Relaxed structures from a DFT study of interstitial Mn in Al2O3 (R-3c)

They can include metastable forms and reference structures, such as a clean host or a free molecule. Learned potentials proposed many of the starting structures, and made any amorphous part.

A periodic cell (Al32MnO48, charge +5), relaxed in r2SCAN:
81
Lattice="-4.7595 -8.2436 0 -9.5189 0 0 -4.7595 -2.7479 -8.6638" pbc="T T T"
Al -14.276 -8.25 -8.429
Al -11.89 -4.085 -8.427
Al -7.169 -4.102 -8.426
Al -9.526 -8.224 -8.24
O -13.352 -9.596 -7.571
O -13.507 -6.744 -7.644
O -6.247 -5.52 -7.641
O -13.579 -4.177 -7.64
O -8.797 -4.226 -7.571
O -11.186 -2.612 -7.571
O -8.567 -9.575 -7.541
O -11.173 -8.382 -7.538
O -15.902 -8.31 -7.541
O -8.836 -6.719 -7.539
O -11.023 -5.462 -7.54
O -6.408 -2.662 -7.541
Al -11.872 -6.901 -6.793
Al -7.204 -6.857 -6.794
Al -9.526 -2.73 -6.766
Al -4.738 -2.678 -6.796
Al -14.283 -5.486 -6.629
Al -16.652 -9.604 -6.258
Al -11.916 -9.607 -6.257
Al -9.525 -5.463 -6.254
O -15.034 -9.744 -5.406
O -10.255 -9.748 -5.413
O -12.642 -8.056 -5.385
O -7.845 -8.1 -5.409
O -15.047 -6.788 -5.383
O -10.478 -6.832 -5.411
O -7.819 -5.612 -5.388
O -12.775 -5.487 -5.382
O -5.516 -4.169 -5.376
O -10.216 -3.993 -5.403
O -12.875 -2.767 -5.388
O -8.086 -2.693 -5.403
Al -14.273 -8.356 -4.585
Al -9.526 -8.226 -4.575
Al -11.799 -4.027 -4.584
Al -7.269 -4.049 -4.585
Mn -4.765 -5.479 -4.326
Al -11.784 -6.907 -4.063
Al -7.251 -6.928 -4.065
Al -9.524 -2.73 -4.076
Al -4.779 -2.598 -4.064
O -6.176 -8.19 -3.262
O -13.536 -6.788 -3.272
O -6.277 -5.468 -3.269
O -11.232 -5.343 -3.262
O -4.004 -4.168 -3.27
O -6.409 -2.9 -3.264
O -10.966 -8.262 -3.245
O -8.836 -6.962 -3.247
O -8.573 -4.124 -3.238
O -11.206 -2.855 -3.24
O -8.796 -1.208 -3.236
O -4.017 -1.211 -3.244
Al -9.526 -5.493 -2.397
Al -2.4 -1.352 -2.393
Al -7.135 -1.349 -2.392
Al -4.768 -5.476 -2.024
Al -14.312 -8.28 -1.854
Al -9.526 -8.227 -1.885
Al -11.849 -4.1 -1.856
Al -7.178 -4.056 -1.856
O -12.642 -8.296 -1.107
O -7.865 -8.345 -1.078
O -10.255 -6.731 -1.079
O -8.027 -5.495 -1.109
O -10.216 -4.237 -1.112
O -7.878 -2.574 -1.112
O -3.149 -2.647 -1.109
O -10.485 -1.382 -1.11
O -5.699 -1.361 -1.079
O -5.472 -6.782 -1.01
O -12.804 -5.437 -1.01
O -5.542 -4.216 -1.006
Al -9.525 -2.733 -0.411
Al -11.883 -6.855 -0.223
Al -7.161 -6.872 -0.223
Al -4.775 -2.707 -0.222

A periodic cell (Al32MnO48, charge +5, atomic moments summing to 2 μB), relaxed in r2SCAN:
81
Lattice="-4.7595 -8.2436 0 -9.5189 0 0 -4.7595 -2.7479 -8.6638" pbc="T T T"
Al -9.498 -8.269 -8.438
Al -11.909 -4.123 -8.436
Al -7.131 -4.105 -8.445
Al -14.277 -8.245 -8.235
O -8.739 -6.76 -7.668
O -11 -5.545 -7.665
O -8.811 -4.189 -7.663
O -8.583 -9.616 -7.579
O -11.13 -8.326 -7.557
O -13.548 -4.24 -7.588
O -6.411 -2.63 -7.572
O -13.317 -9.6 -7.539
O -15.927 -8.394 -7.537
O -13.578 -6.734 -7.534
O -6.253 -5.477 -7.545
O -11.165 -2.678 -7.547
Al -11.94 -6.866 -6.772
Al -7.121 -6.914 -6.778
Al -9.495 -2.71 -6.782
Al -4.751 -2.744 -6.76
Al -9.514 -5.496 -6.662
Al -16.663 -9.625 -6.245
Al -11.899 -9.633 -6.241
Al -14.281 -5.489 -6.243
O -15.004 -9.765 -5.413
O -10.265 -9.756 -5.418
O -12.6 -8.12 -5.41
O -7.871 -8.093 -5.396
O -15.232 -6.854 -5.412
O -10.299 -6.806 -5.406
O -12.593 -5.627 -5.397
O -7.992 -5.522 -5.403
O -10.264 -4.17 -5.404
O -5.458 -4.011 -5.409
O -8.099 -2.774 -5.394
O -12.839 -2.723 -5.411
Al -9.504 -8.355 -4.591
Al -14.284 -8.244 -4.584
Al -12 -4.079 -4.592
Al -7.055 -4.054 -4.596
Mn -9.518 -5.498 -4.332
Al -11.982 -6.94 -4.068
Al -7.037 -6.916 -4.071
Al -4.752 -2.75 -4.079
Al -9.533 -2.638 -4.072
O -6.198 -8.272 -3.252
O -10.937 -8.22 -3.269
O -13.579 -6.983 -3.254
O -8.773 -6.825 -3.259
O -11.044 -5.473 -3.261
O -6.444 -5.367 -3.267
O -8.737 -4.188 -3.258
O -3.806 -4.141 -3.25
O -11.165 -2.901 -3.267
O -6.437 -2.875 -3.253
O -8.771 -1.238 -3.245
O -4.033 -1.229 -3.25
Al -4.756 -5.505 -2.419
Al -7.138 -1.361 -2.422
Al -2.373 -1.37 -2.418
Al -9.525 -5.5 -2.002
Al -14.286 -8.25 -1.904
Al -9.542 -8.286 -1.879
Al -11.917 -4.08 -1.885
Al -7.098 -4.13 -1.892
O -12.626 -8.365 -1.091
O -7.873 -8.317 -1.116
O -5.49 -6.756 -1.075
O -12.783 -5.518 -1.118
O -5.46 -4.26 -1.129
O -7.907 -2.669 -1.107
O -3.11 -2.601 -1.126
O -10.454 -1.379 -1.085
O -5.721 -1.396 -1.124
O -10.226 -6.806 -1
O -8.039 -5.45 -0.999
O -10.298 -4.235 -0.997
Al -4.76 -2.75 -0.428
Al -11.906 -6.89 -0.218
Al -7.129 -6.871 -0.227
Al -9.539 -2.726 -0.225

A periodic cell (Al32MnO48, charge -2, atomic moments summing to 2.9 μB), relaxed in r2SCAN:
81
Lattice="-4.7595 -8.2436 0 -9.5189 0 0 -4.7595 -2.7479 -8.6638" pbc="T T T"
Al -9.544 -8.251 -8.406
Al -11.89 -4.12 -8.422
Al -14.278 -8.217 -8.306
Al -7.16 -4.241 -8.231
O -15.462 -5.649 -7.754
O -9.07 -4.037 -7.844
O -13.361 -9.599 -7.558
O -8.621 -9.608 -7.558
O -13.428 -6.797 -7.557
O -8.794 -6.769 -7.643
O -10.977 -5.512 -7.581
O -13.494 -4.212 -7.574
O -6.413 -2.659 -7.557
O -11.233 -2.606 -7.556
O -15.946 -8.35 -7.531
O -11.159 -8.382 -7.543
Al -11.838 -6.878 -6.69
Al -7.131 -6.794 -6.712
Al -4.749 -2.76 -6.726
Al -9.577 -2.677 -6.735
O -7.544 -4.97 -6.563
Al -9.382 -5.364 -6.524
Al -14.212 -5.524 -6.328
Al -16.689 -9.601 -6.224
Al -11.908 -9.596 -6.236
O -10.267 -9.759 -5.392
O -15.04 -9.691 -5.398
O -7.887 -8.174 -5.392
O -12.674 -8.144 -5.388
O -10.523 -6.975 -5.354
O -15.19 -6.837 -5.424
O -12.613 -5.605 -5.39
O -5.415 -4.036 -5.433
O -10.33 -3.913 -5.417
O -12.841 -2.737 -5.392
O -8.113 -2.663 -5.427
Al -7.184 -4.245 -4.983
Al -14.314 -8.226 -4.553
Al -11.936 -4.104 -4.551
Al -9.51 -8.281 -4.535
Mn -9.063 -5.461 -4.379
Al -11.914 -6.908 -4.07
Al -4.814 -2.792 -4.075
Al -9.515 -2.737 -4.056
Al -7.131 -6.814 -4.015
O -6.449 -2.892 -3.268
O -11.01 -8.277 -3.22
O -6.218 -8.247 -3.234
O -13.55 -6.99 -3.22
O -11.204 -5.409 -3.203
O -3.846 -4.133 -3.217
O -11.203 -2.858 -3.22
O -4.052 -1.333 -3.211
O -8.802 -1.243 -3.238
O -8.813 -7.132 -3.092
O -6.336 -5.466 -3.069
O -8.8 -3.981 -2.93
Al -4.731 -5.516 -2.354
Al -7.159 -1.416 -2.423
Al -2.383 -1.367 -2.349
Al -9.573 -5.546 -2.166
Al -7.153 -4.16 -2.018
Al -14.281 -8.252 -1.906
Al -9.533 -8.302 -1.873
Al -11.905 -4.121 -1.904
O -12.638 -8.353 -1.065
O -7.851 -8.383 -1.073
O -12.826 -5.511 -1.066
O -5.505 -4.245 -1.068
O -7.832 -2.641 -1.064
O -10.415 -1.394 -1.11
O -5.747 -1.408 -1.142
O -10.277 -6.818 -1.002
O -5.47 -6.799 -1.01
O -8.07 -5.527 -1.029
O -10.301 -4.318 -1.002
O -3.107 -2.658 -1.036
Al -9.467 -2.77 -0.336
Al -4.809 -2.746 -0.337
Al -11.928 -6.874 -0.192
Al -7.148 -6.92 -0.223

A periodic cell (Al32MnO48, atomic moments summing to 1 μB), relaxed in r2SCAN:
81
Lattice="-4.7595 -8.2436 0 -9.5189 0 0 -4.7595 -2.7479 -8.6638" pbc="T T T"
Al -9.526 -8.254 -8.425
Al -11.895 -4.118 -8.424
Al -7.126 -4.122 -8.432
Al -14.267 -8.243 -8.342
O -13.35 -9.622 -7.572
O -8.599 -9.621 -7.576
O -15.924 -8.364 -7.577
O -11.171 -8.359 -7.583
O -13.533 -6.755 -7.574
O -8.768 -6.758 -7.613
O -10.966 -5.508 -7.599
O -6.185 -5.5 -7.615
O -13.536 -4.231 -7.583
O -8.793 -4.216 -7.61
O -11.171 -2.635 -7.582
O -6.408 -2.64 -7.583
Al -7.096 -6.877 -6.754
Al -11.9 -6.878 -6.721
Al -4.754 -2.752 -6.737
Al -9.524 -2.735 -6.729
Al -9.47 -5.499 -6.449
Al -11.893 -9.619 -6.252
Al -14.271 -5.494 -6.253
Al -16.66 -9.624 -6.247
O -7.654 -5.592 -5.524
O -15.008 -9.712 -5.418
O -10.248 -9.739 -5.417
O -12.64 -8.153 -5.411
O -7.861 -8.129 -5.43
O -10.488 -6.962 -5.43
O -15.146 -6.9 -5.43
O -12.625 -5.613 -5.412
O -5.463 -4.001 -5.424
O -10.319 -3.93 -5.426
O -12.826 -2.737 -5.408
O -8.065 -2.748 -5.428
Al -14.271 -8.253 -4.566
Al -9.503 -8.27 -4.574
Al -7.113 -4.106 -4.595
Al -11.939 -4.122 -4.547
Mn -9.517 -5.497 -4.331
Al -11.924 -6.889 -4.068
Al -7.098 -6.873 -4.116
Al -9.534 -2.724 -4.089
Al -4.766 -2.742 -4.097
O -6.21 -8.258 -3.255
O -6.412 -5.382 -3.251
O -6.397 -2.841 -3.252
O -10.973 -8.246 -3.235
O -8.718 -7.066 -3.236
O -13.574 -6.994 -3.239
O -3.892 -4.095 -3.233
O -8.548 -4.032 -3.233
O -11.176 -2.866 -3.233
O -8.789 -1.255 -3.246
O -4.029 -1.283 -3.245
O -11.384 -5.402 -3.139
Al -4.767 -5.501 -2.41
Al -7.144 -1.375 -2.411
Al -2.377 -1.371 -2.416
Al -9.568 -5.496 -2.213
Al -9.513 -8.26 -1.934
Al -14.283 -8.242 -1.926
Al -11.941 -4.118 -1.91
Al -7.138 -4.116 -1.942
O -12.63 -8.354 -1.08
O -7.866 -8.36 -1.081
O -10.245 -6.779 -1.053
O -5.502 -6.763 -1.081
O -8.071 -5.487 -1.064
O -10.269 -4.236 -1.05
O -5.504 -4.24 -1.089
O -7.867 -2.636 -1.08
O -3.113 -2.631 -1.086
O -10.438 -1.374 -1.087
O -5.687 -1.373 -1.091
O -12.852 -5.494 -1.048
Al -4.77 -2.752 -0.321
Al -11.912 -6.872 -0.231
Al -7.142 -6.876 -0.239
Al -9.511 -2.741 -0.238

A periodic cell (Al32MnO48, atomic moments summing to 2.9 μB), relaxed in r2SCAN:
81
Lattice="-4.7595 -8.2436 0 -9.5189 0 0 -4.7595 -2.7479 -8.6638" pbc="T T T"
Al -9.527 -8.255 -8.43
Al -11.899 -4.114 -8.424
Al -7.124 -4.124 -8.43
Al -14.27 -8.242 -8.334
O -13.353 -9.623 -7.573
O -8.605 -9.617 -7.578
O -15.927 -8.361 -7.575
O -11.177 -8.368 -7.597
O -13.537 -6.753 -7.57
O -8.765 -6.76 -7.62
O -10.971 -5.509 -7.61
O -6.192 -5.499 -7.603
O -13.539 -4.23 -7.576
O -8.793 -4.214 -7.614
O -11.176 -2.625 -7.592
O -6.409 -2.644 -7.581
Al -11.897 -6.886 -6.731
Al -7.102 -6.876 -6.748
Al -4.759 -2.751 -6.736
Al -9.531 -2.73 -6.734
Al -9.48 -5.495 -6.473
Al -16.662 -9.623 -6.251
Al -11.897 -9.621 -6.254
Al -14.269 -5.493 -6.248
O -10.496 -7.01 -5.47
O -7.688 -5.604 -5.501
O -10.347 -3.89 -5.46
O -15.01 -9.697 -5.419
O -10.255 -9.749 -5.416
O -12.647 -8.154 -5.416
O -7.862 -8.133 -5.427
O -15.155 -6.893 -5.422
O -12.616 -5.611 -5.415
O -5.473 -4.007 -5.418
O -12.837 -2.732 -5.411
O -8.07 -2.748 -5.427
Al -9.504 -8.288 -4.571
Al -14.267 -8.246 -4.567
Al -11.943 -4.103 -4.557
Al -7.126 -4.102 -4.584
Mn -9.516 -5.497 -4.33
Al -11.911 -6.892 -4.079
Al -7.094 -6.892 -4.106
Al -9.533 -2.706 -4.092
Al -4.77 -2.749 -4.097
O -6.199 -8.263 -3.252
O -10.968 -8.247 -3.236
O -8.689 -7.107 -3.203
O -13.565 -6.988 -3.245
O -11.349 -5.39 -3.163
O -6.421 -5.384 -3.248
O -3.883 -4.102 -3.241
O -8.541 -3.983 -3.193
O -11.176 -2.862 -3.236
O -6.39 -2.84 -3.247
O -4.028 -1.299 -3.244
O -8.782 -1.246 -3.247
Al -4.769 -5.501 -2.415
Al -7.141 -1.374 -2.409
Al -2.375 -1.372 -2.412
Al -9.558 -5.5 -2.189
Al -9.506 -8.264 -1.929
Al -14.278 -8.244 -1.926
Al -11.935 -4.118 -1.915
Al -7.14 -4.108 -1.932
O -12.628 -8.351 -1.083
O -7.861 -8.37 -1.071
O -5.499 -6.765 -1.087
O -12.845 -5.496 -1.06
O -8.066 -5.485 -1.053
O -5.501 -4.242 -1.093
O -7.86 -2.627 -1.066
O -3.11 -2.634 -1.089
O -10.433 -1.378 -1.085
O -5.684 -1.371 -1.09
O -10.244 -6.781 -1.049
O -10.272 -4.235 -1.043
Al -4.767 -2.753 -0.329
Al -11.913 -6.871 -0.232
Al -7.138 -6.881 -0.239
Al -9.51 -2.74 -0.233

A periodic cell (Al32MnO48, charge +2, atomic moments summing to 1 μB), relaxed in r2SCAN:
81
Lattice="-4.7595 -8.2436 0 -9.5189 0 0 -4.7595 -2.7479 -8.6638" pbc="T T T"
Al -9.519 -8.26 -8.435
Al -11.911 -4.116 -8.435
Al -7.127 -4.116 -8.434
Al -14.277 -8.246 -8.289
O -13.34 -9.615 -7.554
O -8.595 -9.616 -7.58
O -15.932 -8.373 -7.554
O -11.156 -8.348 -7.567
O -8.762 -6.76 -7.636
O -13.562 -6.747 -7.553
O -10.992 -5.523 -7.637
O -6.232 -5.49 -7.566
O -13.548 -4.237 -7.58
O -8.804 -4.211 -7.636
O -11.168 -2.653 -7.567
O -6.414 -2.638 -7.58
Al -11.919 -6.876 -6.752
Al -7.126 -6.888 -6.753
Al -9.511 -2.731 -6.751
Al -4.759 -2.749 -6.752
Al -9.523 -5.5 -6.557
Al -16.665 -9.621 -6.254
Al -11.893 -9.625 -6.253
Al -14.277 -5.49 -6.253
O -15.008 -9.74 -5.412
O -10.255 -9.749 -5.414
O -12.623 -8.133 -5.413
O -7.869 -8.113 -5.41
O -15.207 -6.866 -5.412
O -10.399 -6.882 -5.429
O -12.61 -5.618 -5.409
O -7.885 -5.568 -5.422
O -10.276 -4.047 -5.426
O -5.469 -4.012 -5.412
O -8.076 -2.76 -5.408
O -12.83 -2.732 -5.413
Al -9.51 -8.311 -4.584
Al -14.279 -8.247 -4.573
Al -11.964 -4.098 -4.582
Al -7.083 -4.08 -4.577
Mn -9.518 -5.497 -4.332
Al -11.955 -6.914 -4.086
Al -7.073 -6.897 -4.081
Al -9.527 -2.683 -4.079
Al -4.758 -2.748 -4.09
O -10.961 -8.234 -3.255
O -13.568 -6.983 -3.251
O -6.427 -5.376 -3.254
O -3.83 -4.128 -3.251
O -11.168 -2.881 -3.253
O -6.415 -2.862 -3.25
O -4.029 -1.255 -3.251
O -6.207 -8.262 -3.25
O -8.761 -6.948 -3.237
O -11.152 -5.427 -3.241
O -8.638 -4.113 -3.235
O -8.782 -1.246 -3.249
Al -4.761 -5.505 -2.41
Al -7.144 -1.369 -2.41
Al -2.373 -1.374 -2.409
Al -9.514 -5.494 -2.106
Al -9.526 -8.263 -1.912
Al -14.278 -8.245 -1.911
Al -11.912 -4.106 -1.91
Al -7.119 -4.118 -1.911
O -12.623 -8.357 -1.083
O -7.869 -8.342 -1.096
O -5.49 -6.758 -1.083
O -12.806 -5.505 -1.098
O -5.475 -4.247 -1.11
O -7.881 -2.646 -1.097
O -3.106 -2.621 -1.109
O -10.442 -1.379 -1.083
O -5.697 -1.379 -1.109
O -10.233 -6.784 -1.027
O -8.045 -5.472 -1.026
O -10.275 -4.235 -1.027
Al -4.76 -2.749 -0.374
Al -11.91 -6.878 -0.229
Al -7.126 -6.878 -0.228
Al -9.519 -2.735 -0.228

A periodic cell (Al32MnO48, charge +2, atomic moments summing to 2.9 μB), relaxed in r2SCAN:
81
Lattice="-4.7595 -8.2436 0 -9.5189 0 0 -4.7595 -2.7479 -8.6638" pbc="T T T"
Al -9.519 -8.265 -8.439
Al -11.913 -4.114 -8.433
Al -7.131 -4.118 -8.433
Al -14.276 -8.251 -8.283
O -13.345 -9.629 -7.554
O -8.596 -9.618 -7.579
O -15.933 -8.377 -7.552
O -11.165 -8.368 -7.586
O -8.753 -6.768 -7.648
O -13.563 -6.748 -7.554
O -10.997 -5.527 -7.649
O -6.235 -5.489 -7.561
O -13.549 -4.236 -7.574
O -8.808 -4.219 -7.632
O -11.168 -2.658 -7.56
O -6.418 -2.647 -7.579
Al -11.916 -6.893 -6.763
Al -7.125 -6.888 -6.755
Al -4.763 -2.752 -6.752
Al -9.513 -2.742 -6.744
Al -9.534 -5.526 -6.562
Al -16.666 -9.623 -6.252
Al -11.9 -9.634 -6.256
Al -14.275 -5.491 -6.25
O -10.439 -6.951 -5.494
O -10.262 -9.763 -5.419
O -15.012 -9.749 -5.406
O -12.643 -8.147 -5.422
O -7.871 -8.113 -5.413
O -15.21 -6.868 -5.416
O -12.609 -5.62 -5.413
O -7.891 -5.567 -5.405
O -10.275 -4.063 -5.41
O -5.467 -4.016 -5.406
O -8.08 -2.767 -5.4
O -12.832 -2.733 -5.411
Al -9.521 -8.322 -4.606
Al -14.284 -8.249 -4.577
Al -11.969 -4.098 -4.58
Al -7.077 -4.07 -4.557
Mn -9.518 -5.497 -4.332
Al -11.96 -6.925 -4.106
Al -7.068 -6.897 -4.083
Al -9.516 -2.672 -4.057
Al -4.753 -2.746 -4.086
O -6.206 -8.262 -3.252
O -10.957 -8.228 -3.263
O -13.57 -6.979 -3.258
O -8.762 -6.932 -3.253
O -11.146 -5.428 -3.258
O -6.428 -5.375 -3.25
O -4.025 -1.245 -3.257
O -3.827 -4.127 -3.247
O -8.598 -4.044 -3.169
O -11.166 -2.882 -3.25
O -6.394 -2.848 -3.241
O -8.775 -1.231 -3.244
Al -4.762 -5.504 -2.413
Al -7.137 -1.36 -2.408
Al -2.372 -1.372 -2.411
Al -9.503 -5.469 -2.102
Al -9.524 -8.252 -1.919
Al -14.274 -8.243 -1.911
Al -11.912 -4.106 -1.908
Al -7.121 -4.101 -1.9
O -12.62 -8.347 -1.084
O -7.869 -8.337 -1.103
O -5.489 -6.759 -1.089
O -12.802 -5.506 -1.102
O -5.474 -4.247 -1.109
O -7.872 -2.627 -1.077
O -3.104 -2.617 -1.111
O -10.441 -1.377 -1.084
O -5.692 -1.366 -1.109
O -10.229 -6.776 -1.031
O -8.04 -5.467 -1.014
O -10.284 -4.227 -1.015
Al -4.761 -2.744 -0.381
Al -11.906 -6.877 -0.23
Al -7.125 -6.88 -0.23
Al -9.518 -2.73 -0.224

A periodic cell (Al32MnO48, charge +2, atomic moments summing to 4.8 μB), relaxed in r2SCAN:
81
Lattice="-4.7595 -8.2436 0 -9.5189 0 0 -4.7595 -2.7479 -8.6638" pbc="T T T"
Al -9.521 -8.263 -8.442
Al -11.913 -4.112 -8.442
Al -7.123 -4.116 -8.442
Al -14.278 -8.245 -8.245
O -8.749 -6.761 -7.673
O -10.998 -5.532 -7.674
O -8.808 -4.2 -7.671
O -8.602 -9.612 -7.574
O -11.157 -8.362 -7.573
O -6.217 -5.483 -7.574
O -13.54 -4.234 -7.574
O -11.181 -2.646 -7.574
O -6.414 -2.646 -7.574
O -13.341 -9.624 -7.537
O -15.941 -8.368 -7.537
O -13.553 -6.744 -7.537
Al -11.902 -6.885 -6.754
Al -7.125 -6.867 -6.754
Al -9.529 -2.74 -6.753
Al -4.759 -2.749 -6.753
Al -9.52 -5.498 -6.621
Al -16.669 -9.612 -6.247
Al -11.9 -9.633 -6.247
Al -14.266 -5.491 -6.248
O -10.395 -6.901 -5.495
O -7.864 -5.555 -5.495
O -10.297 -4.038 -5.497
O -10.265 -9.758 -5.413
O -15.01 -9.738 -5.409
O -12.62 -8.133 -5.409
O -7.877 -8.103 -5.397
O -15.204 -6.866 -5.41
O -12.596 -5.617 -5.397
O -5.455 -4.013 -5.412
O -8.084 -2.773 -5.396
O -12.835 -2.722 -5.412
Al -9.523 -8.323 -4.593
Al -14.278 -8.245 -4.577
Al -11.963 -4.082 -4.591
Al -7.069 -4.088 -4.591
Mn -9.519 -5.497 -4.332
Al -11.968 -6.907 -4.072
Al -7.074 -6.913 -4.072
Al -9.514 -2.672 -4.07
Al -4.759 -2.749 -4.086
O -6.202 -8.273 -3.251
O -10.954 -8.222 -3.267
O -13.582 -6.981 -3.251
O -6.442 -5.378 -3.266
O -3.834 -4.129 -3.253
O -11.161 -2.892 -3.266
O -6.417 -2.861 -3.254
O -4.027 -1.257 -3.254
O -8.773 -1.236 -3.25
O -8.74 -6.957 -3.166
O -11.174 -5.439 -3.168
O -8.642 -4.093 -3.168
Al -4.772 -5.503 -2.416
Al -7.137 -1.361 -2.416
Al -2.368 -1.383 -2.416
Al -9.517 -5.497 -2.042
Al -9.509 -8.255 -1.91
Al -14.278 -8.245 -1.91
Al -11.912 -4.127 -1.909
Al -7.135 -4.11 -1.909
O -12.623 -8.349 -1.089
O -7.857 -8.349 -1.089
O -5.497 -6.76 -1.089
O -12.82 -5.511 -1.09
O -5.484 -4.251 -1.126
O -7.88 -2.632 -1.09
O -3.097 -2.627 -1.126
O -10.436 -1.383 -1.089
O -5.697 -1.371 -1.127
O -10.229 -6.795 -0.992
O -8.039 -5.463 -0.989
O -10.288 -4.234 -0.99
Al -4.759 -2.75 -0.418
Al -11.915 -6.878 -0.222
Al -7.124 -6.882 -0.221
Al -9.516 -2.731 -0.221

A periodic cell (Al32MnO48, charge +4, atomic moments summing to 2.9 μB), relaxed in r2SCAN:
81
Lattice="-4.7595 -8.2436 0 -9.5189 0 0 -4.7595 -2.7479 -8.6638" pbc="T T T"
Al -9.51 -8.267 -8.439
Al -11.921 -4.12 -8.438
Al -7.124 -4.105 -8.439
Al -14.278 -8.245 -8.234
O -8.741 -6.76 -7.662
O -11.004 -5.54 -7.661
O -8.813 -4.189 -7.661
O -8.588 -9.615 -7.578
O -13.55 -4.244 -7.578
O -6.418 -2.631 -7.579
O -13.321 -9.6 -7.541
O -15.929 -8.396 -7.541
O -11.135 -8.329 -7.545
O -13.584 -6.738 -7.541
O -6.256 -5.481 -7.545
O -11.164 -2.679 -7.546
Al -11.948 -6.871 -6.783
Al -7.115 -6.914 -6.783
Al -9.493 -2.707 -6.784
Al -4.759 -2.749 -6.766
Al -9.519 -5.496 -6.665
Al -16.669 -9.625 -6.254
Al -11.886 -9.625 -6.253
Al -14.279 -5.484 -6.253
O -15.008 -9.764 -5.414
O -10.262 -9.759 -5.412
O -12.599 -8.12 -5.413
O -7.871 -8.091 -5.394
O -15.228 -6.854 -5.413
O -10.297 -6.806 -5.403
O -12.588 -5.629 -5.394
O -7.995 -5.519 -5.403
O -10.264 -4.17 -5.402
O -5.458 -4.011 -5.411
O -8.097 -2.773 -5.395
O -12.837 -2.722 -5.412
Al -9.504 -8.359 -4.592
Al -14.278 -8.245 -4.578
Al -12.005 -4.079 -4.592
Al -7.048 -4.054 -4.592
Mn -9.518 -5.497 -4.332
Al -11.989 -6.941 -4.071
Al -7.032 -6.915 -4.071
Al -4.759 -2.75 -4.085
Al -9.533 -2.636 -4.071
O -6.2 -8.272 -3.251
O -10.94 -8.221 -3.268
O -13.579 -6.984 -3.252
O -8.773 -6.825 -3.261
O -11.042 -5.476 -3.26
O -6.449 -5.366 -3.269
O -8.74 -4.188 -3.26
O -11.166 -2.904 -3.269
O -8.776 -1.236 -3.251
O -3.809 -4.141 -3.25
O -6.438 -2.875 -3.25
O -4.03 -1.23 -3.249
Al -4.758 -5.511 -2.41
Al -7.151 -1.37 -2.41
Al -2.368 -1.369 -2.409
Al -9.518 -5.498 -1.999
Al -9.544 -8.288 -1.879
Al -14.278 -8.245 -1.896
Al -11.922 -4.08 -1.88
Al -7.089 -4.124 -1.88
O -12.619 -8.364 -1.085
O -7.873 -8.316 -1.117
O -5.487 -6.751 -1.085
O -12.781 -5.513 -1.118
O -5.454 -4.257 -1.123
O -7.902 -2.666 -1.118
O -3.108 -2.599 -1.122
O -10.449 -1.38 -1.085
O -5.716 -1.395 -1.122
O -10.225 -6.805 -1.002
O -8.033 -5.455 -1.002
O -10.297 -4.234 -1.001
Al -4.76 -2.75 -0.429
Al -11.914 -6.89 -0.224
Al -7.116 -6.875 -0.225
Al -9.527 -2.728 -0.224

A periodic cell (Al32MnO48, charge +3, atomic moments summing to 1.9 μB), relaxed in r2SCAN:
81
Lattice="-4.7595 -8.2436 0 -9.5189 0 0 -4.7595 -2.7479 -8.6638" pbc="T T T"
Al -14.29 -8.225 -8.404
Al -9.507 -8.221 -8.402
Al -7.135 -4.121 -8.402
Al -11.896 -4.107 -8.235
O -13.374 -9.635 -7.614
O -11.187 -8.309 -7.613
O -6.372 -2.621 -7.614
O -8.628 -9.589 -7.511
O -15.923 -8.345 -7.541
O -13.545 -6.779 -7.512
O -8.794 -6.743 -7.541
O -10.949 -5.471 -7.503
O -6.214 -5.477 -7.54
O -13.55 -4.248 -7.503
O -8.759 -4.198 -7.511
O -11.191 -2.604 -7.504
Al -7.137 -6.857 -6.722
Al -11.879 -6.834 -6.723
Al -4.746 -2.762 -6.725
Al -9.547 -2.73 -6.725
Al -11.898 -9.605 -6.571
Al -16.658 -9.595 -6.214
Al -14.282 -5.485 -6.212
Al -9.511 -5.485 -6.213
O -14.983 -9.727 -5.366
O -7.843 -8.118 -5.379
O -10.46 -6.87 -5.363
O -15.21 -6.835 -5.379
O -12.623 -5.622 -5.371
O -7.878 -5.614 -5.379
O -10.221 -3.98 -5.373
O -5.489 -3.971 -5.364
O -12.845 -2.72 -5.372
O -10.379 -9.655 -5.34
O -12.611 -8.264 -5.34
O -7.94 -2.648 -5.341
Al -14.353 -8.193 -4.561
Al -9.444 -8.181 -4.562
Al -7.133 -4.192 -4.561
Al -11.896 -4.106 -4.539
Al -7.136 -1.358 -4.249
Al -7.136 -6.855 -4.053
Al -11.899 -6.763 -4.036
Al -9.595 -2.78 -4.037
Al -4.677 -2.778 -4.036
O -11.056 -8.261 -3.232
O -6.2 -8.241 -3.221
O -13.541 -6.999 -3.229
O -8.806 -6.973 -3.223
O -11.154 -5.343 -3.214
O -6.406 -5.349 -3.221
O -8.571 -4.085 -3.229
O -3.821 -4.134 -3.214
O -11.197 -2.843 -3.213
O -6.394 -2.76 -3.23
O -8.722 -1.299 -3.232
O -4.061 -1.237 -3.229
Al -9.521 -5.471 -2.375
Al -4.746 -5.485 -2.375
Al -2.386 -1.367 -2.376
Mn -7.138 -1.36 -2.015
Al -14.3 -8.214 -1.88
Al -9.494 -8.217 -1.88
Al -11.897 -4.108 -1.867
Al -7.14 -4.135 -1.88
O -7.85 -8.357 -1.087
O -10.272 -6.758 -1.071
O -5.485 -6.722 -1.087
O -8.08 -5.49 -1.088
O -5.486 -4.194 -1.07
O -10.417 -1.375 -1.069
O -12.823 -5.486 -1.046
O -10.241 -4.221 -1.046
O -3.109 -2.617 -1.046
O -12.698 -8.323 -0.935
O -7.848 -2.693 -0.935
O -5.63 -1.308 -0.935
Al -7.139 -6.857 -0.373
Al -11.894 -6.822 -0.175
Al -4.731 -2.754 -0.175
Al -9.549 -2.749 -0.173
